Relaxed structures: Au2Bi

In Au2Bi, every Bi atom was replaced by Na or Pb. Each began in the structure of Au2Bi, and the atoms and the lattice relaxed within its symmetry.

Au2Na (Fd-3m), held on the lattice of Au2Bi, relaxed in PBE (VASP):
{"group": "Fd-3m", "origin": 2, "cell": {"a": 8.082}, "sites": [["Au", "16c", 0, 0, 0], ["Na", "8b", 0.125, 0.125, 0.625]]}
